Computed properties of Ru2CoPtSi8 (P2/m)

This crystal was built from Ru2CoNiSi8 (P2/m; itself made from CoSi2 by substitution) by replacing Ni by Pt.

How was it computed?
The geometry is from LDA (VASP, 450 eV cutoff) under symmetry constraints. Values from the machine-learned potential PET-OMat-S follow a separate relaxation.

Computing times, on virtual CPUs of a shared server
Method | k-points | One run
LDA (VASP) | 5×9×6 | 2.9 min on 2 CPUs
r2SCAN+rVV10 (VASP) | 5×9×6 | 11 min on 8 CPUs
PET-OMat-S | n/a | under 1 s on 1 CPU
One run is the wall time to compute the 12-atom cell from scratch, at fixed geometry with those k-points, plus any analysis of its bands, orbitals and charges, which differs between methods.

The density of states is a broadened average over interpolated bands, and can be 20% or more from the value at the Fermi level itself. The properties listed below are for a state with no moment on Co.

Where are the atoms?
The crystal is monoclinic (P2/m). Its primitive cell in extended XYZ format, in Å:
12
Lattice="6.9051 0 -0.1031 0 3.8134 0 -2.3972 0 6.5626" pbc="T T T"
Si 1.023 1.907 4.239
Si -1.124 1.907 5.731
Si 2.357 0 0.691
Si -0.064 0 2.384
Si 4.572 0 4.075
Si 2.151 0 5.769
Si 5.632 1.907 0.728
Si 3.485 1.907 2.221
Co 3.453 1.907 -0.052
Pt 2.254 0 3.23
Ru 0 0 0
Ru -1.199 1.907 3.281

What is known of its stability?
At 0 K, PET-OMat-S finds no imaginary vibration in a supercell of 24 atoms.

What does the calculation predict?
Property | LDA | PET-OMat-S
Formation energy (eV/atom) | −0.446 | −0.378
Volume per atom (Å³) | 14.32 | 14.97
Bulk modulus (GPa) | n/a | 158
Density of states within 0.4 eV of E_F (states/eV per atom) | 0.41 | n/a

It has no band gap in LDA.